Relaxed structures: SnSSe

One point defect at a time was put into SnSSe: S vacancy; Se interstitial; H interstitial. The perfect cell has 24 atoms. Its lattice was held, and the atoms relaxed.

SnSSe (I41md), relaxed in PBEsol (VASP):
{"group": "I4_1md", "cell": {"a": 7.485, "c": 10.6}, "sites": [["S", "8b", 0, 0.2604, 0.1232], ["Se", "8b", 0, 0.2586, 0.6241], ["Sn", "8b", 0, 0.2488, 0.8777]]}

A neutral S vacancy in SnSSe (I41md), 24-atom cell, relaxed in PBEsol (VASP):
23
Lattice="0 7.4855 0 7.4855 0 0 0 0 -10.6001" pbc="T T T"
S 7.436 1.683 -9.557
Sn 1.825 0.037 -9.36
Se 3.765 1.89 -9.276
Se 3.66 5.54 -9.251
Sn 5.646 7.372 -9.319
S 0.067 5.621 -9.193
Sn 7.112 2.144 -6.835
Se 1.824 0.449 -6.645
S 1.821 3.947 -6.614
Sn 0.257 5.893 -6.606
Se 5.484 7.183 -6.638
Sn 1.923 3.675 -4.069
Se 7.477 1.807 -3.972
S 3.854 1.927 -3.963
S 3.837 5.432 -3.947
Se 0.014 5.646 -3.939
Sn 5.698 3.698 -3.639
Se 1.81 3.652 -1.369
S 1.934 7.438 -1.385
Sn 3.749 1.773 -1.345
Sn 3.68 5.577 -1.329
S 5.514 7.38 -1.325
Se 5.673 3.716 -1.08

A neutral S vacancy in SnSSe (I41md), 24-atom cell, relaxed in LDA (CP2K):
23
Lattice="0 7.4084 0 7.4084 0 0 0 0 -10.4802" pbc="T T T"
S 7.353 1.69 -9.435
Sn 1.799 0.04 -9.251
Se 3.715 1.884 -9.168
Sn 5.574 7.309 -9.206
Se 3.622 5.481 -9.14
S 0.048 5.558 -9.1
Sn 7.053 2.109 -6.728
Se 1.806 0.415 -6.559
S 1.808 3.9 -6.556
Sn 0.232 5.818 -6.527
Se 5.411 7.123 -6.545
Sn 1.912 3.639 -4.026
Se 0.01 1.775 -3.902
S 3.818 1.892 -3.945
S 3.797 5.393 -3.918
Se 0.02 5.595 -3.885
Sn 5.646 3.656 -3.623
Se 1.793 3.617 -1.352
S 1.906 7.361 -1.378
Sn 3.714 1.76 -1.334
Sn 3.65 5.517 -1.312
S 5.472 7.31 -1.315
Se 5.625 3.677 -1.085

A neutral Se interstitial in SnSSe (I41md), 24-atom cell, relaxed in PBEsol (VASP):
25
Lattice="0 7.4855 0 7.4855 0 0 0 0 -10.6001" pbc="T T T"
Sn 1.851 0.005 -9.155
S 7.462 5.702 -9.192
Sn 5.631 0.09 -9.114
S 0.045 1.812 -9.102
Se 3.773 5.565 -9.074
Se 3.7 1.987 -9.031
S 5.736 3.512 -6.657
Sn 7.466 5.439 -6.634
Sn 0.054 1.746 -6.54
S 1.787 3.589 -6.533
Se 1.93 7.343 -6.466
Se 5.565 7.401 -6.482
S 3.678 5.197 -4.803
Sn 5.514 3.495 -4.056
Sn 1.696 3.664 -3.883
Se 7.331 5.557 -3.921
Se 7.399 1.65 -3.806
S 3.514 1.905 -3.804
Se 4.412 6.697 -3.435
Se 5.64 3.782 -1.34
Se 1.818 3.913 -1.208
S 1.945 0.058 -1.101
Sn 3.688 1.952 -1.11
Sn 3.803 5.707 -1.08
S 5.614 0.194 -1.027

A neutral Se interstitial in SnSSe (I41md), 24-atom cell, relaxed in LDA (CP2K):
25
Lattice="0 7.4084 0 7.4084 0 0 0 0 -10.4802" pbc="T T T"
Sn 1.836 0 -9.051
S 7.388 5.627 -9.101
Sn 5.576 0.086 -9.018
S 0.048 1.798 -9.003
Se 3.737 5.502 -8.977
Se 3.666 1.968 -8.915
S 5.669 3.469 -6.586
Sn 7.39 5.382 -6.559
Sn 0.055 1.725 -6.458
S 1.778 3.549 -6.468
Se 1.913 7.267 -6.384
Se 5.508 7.323 -6.413
S 3.629 5.153 -4.777
Sn 5.453 3.455 -4.005
Se 7.249 5.504 -3.866
S 3.471 1.88 -3.769
Sn 1.672 3.632 -3.821
Se 7.321 1.63 -3.75
Se 4.384 6.643 -3.41
Se 5.583 3.747 -1.308
Se 1.789 3.872 -1.175
S 1.916 0.057 -1.099
Sn 3.647 1.939 -1.081
Sn 3.763 5.646 -1.082
S 5.572 0.202 -1.027

A neutral H interstitial in SnSSe (I41md), 24-atom cell, relaxed in PBEsol (VASP):
25
Lattice="0 7.4855 0 7.4855 0 0 0 0 -10.6001" pbc="T T T"
Se 3.673 1.901 -9.392
Sn 5.607 0.002 -9.337
S 7.475 1.785 -9.308
Se 3.731 5.538 -9.329
S 7.461 5.671 -9.311
Sn 1.82 7.442 -9.197
Sn 7.477 1.898 -6.698
S 1.806 3.756 -6.669
S 5.675 3.766 -6.66
Sn 7.476 5.619 -6.7
Se 1.962 0.012 -6.575
Se 5.527 0.02 -6.649
S 3.781 1.952 -4.054
Sn 1.904 3.754 -4.081
Sn 5.624 3.765 -4.078
Se 0.015 1.826 -4.004
S 3.765 5.561 -4.022
Se 0.022 5.708 -3.993
H 1.083 7.012 -2.342
Sn 3.887 1.964 -1.479
Se 1.841 3.737 -1.384
Se 5.808 3.781 -1.355
Sn 3.81 5.583 -1.422
S 1.965 7.478 -1.371
S 5.557 7.48 -1.363

A neutral H interstitial in SnSSe (I41md), 24-atom cell, relaxed in LDA (CP2K):
25
Lattice="0 7.4084 0 7.4084 0 0 0 0 -10.4802" pbc="T T T"
Se 3.641 1.891 -9.271
Sn 5.547 0.004 -9.225
S 7.398 1.782 -9.217
Se 3.692 5.478 -9.214
S 7.386 5.605 -9.219
Sn 1.804 7.371 -9.114
Se 5.471 0.026 -6.564
Sn 7.405 1.882 -6.625
S 1.805 3.72 -6.605
S 5.612 3.733 -6.588
Sn 7.407 5.57 -6.628
Se 1.95 0.021 -6.512
Se 0.022 1.808 -3.957
S 3.749 1.924 -4.015
Sn 1.892 3.717 -4.034
Sn 5.572 3.729 -4.023
S 3.734 5.519 -3.978
Se 0.033 5.656 -3.939
H 1.007 6.88 -2.303
Sn 3.85 1.947 -1.453
Se 1.818 3.695 -1.361
Sn 3.762 5.526 -1.398
S 1.925 7.388 -1.37
S 5.506 7.399 -1.354
Se 5.747 3.745 -1.327
